Tetragonal V2FeCoPd6Ni6 from first principles

This crystal was modelled from MnFePd3Ni3 (P-4m2; itself made from Ni3Fe by substitution) by replacing Mn by V, then replacing 50% of the Fe by Co in an ordered pattern.

The geometry is from PBEsol (GPAW, 650 eV cutoff) under symmetry constraints. Single-point runs followed with rSCAN (VASP). Values from the machine-learned potential MACE-MPA-0 follow a separate relaxation.

Computing times, on virtual CPUs of a shared server
Method | k-points | One run
PBEsol (GPAW) | 6×6×6 | 27 min on 8 CPUs
rSCAN (VASP) | 6×6×6 | not given
MACE-MPA-0 | n/a | under 1 s on 1 CPU
One run is the wall time to compute the 16-atom cell from scratch, at fixed geometry with those k-points, plus any analysis of its bands, orbitals and charges, which differs between methods.

The density of states is a broadened average over interpolated bands, and can be 20% or more from the value at the Fermi level itself. The spins were started parallel, and another order may lie lower.

{"space_group": "I-42m (No. 121)", "abc_angstrom": [5.205, 5.205, 14.67], "angles": [90, 90, 90], "sites": [["V", "4e", 0, 0, 0.2526], ["Co", "2a", 0, 0, 0], ["Fe", "2b", 0, 0, 0.5], ["Ni", "4c", 0, 0.5, 0], ["Ni", "8i", 0.249, 0.249, 0.3786], ["Pd", "8i", 0.248, 0.248, 0.1205], ["Pd", "4d", 0, 0.5, 0.25]]}

Property | PBEsol | MACE-MPA-0 | rSCAN
Formation energy (eV/atom) | −0.083 | −0.081 | n/a
Spin moment per atom (μB) | 0.53 | n/a | 0.73
Volume per atom (Å³) | 12.42 | 13.05 | n/a
Bulk modulus (GPa) | n/a | 194 | n/a
Density of states within 0.4 eV of E_F (states/eV per atom) | 1.16 | n/a | 0.84

It has no band gap in PBEsol, and the states at the Fermi level are mainly Ni d, V d and Co d.

At 0 K, MACE-MPA-0 finds no imaginary vibration in a supercell of 64 atoms.